Crystal record: AlBNAs (Pmm2)

This crystal was derived from AlBNP (Pmm2; itself made from BN by substitution) by replacing P by As.

PBEsol: plane-wave DFT (GPAW), gave the structure
PET-OMat-S: machine-learned potential, relaxed for itself

Computing times, on virtual CPUs of a shared server
Method | k-points | One run
PBEsol (GPAW) | 15×12×8 | 3.1 min on 2 CPUs
LAK (VASP) | 15×12×8 | not given
PET-OMat-S | n/a | under 1 s on 1 CPU
One run is the wall time to compute the 4-atom cell from scratch, at fixed geometry with those k-points, plus any analysis of its bands, orbitals and charges, which differs between methods.

A machine-learned potential finds that this structure, once disturbed, distorts and gains at least 72 meV per atom. The density of states is a broadened average over interpolated bands, and can be 20% or more from the value at the Fermi level itself. The Fermi velocity is from interpolated bands, which at times puts it 10 to 20% too low.

Property | Method and value
Formation energy (eV/atom) | PBEsol gives −0.273, PET-OMat-S gives −0.206
Volume per atom (Å³) | PBEsol gives 12.15, PET-OMat-S gives 12.50
Bulk modulus (GPa) | PET-OMat-S gives 118
Density of states at E_F (states/eV per atom) | PBEsol gives 0.20
Mean Fermi velocity (10⁵ m/s) | PBEsol gives 8.2

It has no band gap in PBEsol.

At 0 K, PET-OMat-S finds it unstable, with imaginary vibration in a supercell of 64 atoms (down to 166i cm⁻¹).

The crystal is orthorhombic (Pmm2). Its primitive cell in POSCAR format:
AlBNAs
1.0
2.7143 0 0
0 3.564 0
0 0 5.0241
B N Al As
1 1 1 1
Direct
0.5 0.5 0.5679
0 0.5 0.7246
0 0 0.8855
0.5 0 0.322